Relaxed structures: W2SSe3

In W2SSe3, every W atom was replaced by Mo or Sn. Each began in the structure of W2SSe3, and the atoms and the lattice relaxed within its symmetry.

W2SSe3 (P3m1), relaxed in LDA (SIESTA):
{"group": "P3m1", "cell": {"a": 3.232, "c": 12.653}, "sites": [["S", "1b", "1/3", "2/3", 0.6216], ["Se", "1b", "1/3", "2/3", 0.8772], ["Se", "1c", "2/3", "1/3", 0.1185], ["Se", "1c", "2/3", "1/3", 0.388], ["W", "1b", "1/3", "2/3", 0.2531], ["W", "1c", "2/3", "1/3", 0.7415]]}

Mo2SSe3 (P3m1), relaxed in LDA (SIESTA):
{"group": "P3m1", "cell": {"a": 3.233, "c": 12.657}, "sites": [["Mo", "1b", "1/3", "2/3", 0.2533], ["Mo", "1c", "2/3", "1/3", 0.7414], ["S", "1b", "1/3", "2/3", 0.622], ["Se", "1b", "1/3", "2/3", 0.8764], ["Se", "1c", "2/3", "1/3", 0.1196], ["Se", "1c", "2/3", "1/3", 0.3873]]}

Sn2SSe3 (P3m1), unstable to distortion according to a learned potential, relaxed in LDA (SIESTA) (doubtful: it relaxed to a cell whose proportions differ from the given one's by over 8%):
{"group": "P3m1", "cell": {"a": 3.795, "c": 11.355}, "sites": [["S", "1b", "1/3", "2/3", 0.6035], ["Se", "1b", "1/3", "2/3", 0.8998], ["Se", "1c", "2/3", "1/3", 0.0968], ["Se", "1c", "2/3", "1/3", 0.404], ["Sn", "1b", "1/3", "2/3", 0.2526], ["Sn", "1c", "2/3", "1/3", 0.7433]]}

Sn2SSe3 (P3m1), held on the lattice of W2SSe3, relaxed in r2SCAN+D3(BJ) (our DFT code):
{"group": "P3m1", "cell": {"a": 3.261, "c": 12.904}, "sites": [["S", "1b", "1/3", "2/3", 0.6118], ["Se", "1b", "1/3", "2/3", 0.8909], ["Se", "1c", "2/3", "1/3", 0.0991], ["Se", "1c", "2/3", "1/3", 0.4055], ["Sn", "1b", "1/3", "2/3", 0.2531], ["Sn", "1c", "2/3", "1/3", 0.7396]]}

Sn2SSe3 (P3m1), held on the lattice of W2SSe3, relaxed in LDA (SIESTA):
{"group": "P3m1", "cell": {"a": 3.233, "c": 12.652}, "sites": [["S", "1b", "1/3", "2/3", 0.5985], ["Se", "1b", "1/3", "2/3", 0.9048], ["Se", "1c", "2/3", "1/3", 0.0843], ["Se", "1c", "2/3", "1/3", 0.4216], ["Sn", "1b", "1/3", "2/3", 0.2547], ["Sn", "1c", "2/3", "1/3", 0.7361]]}
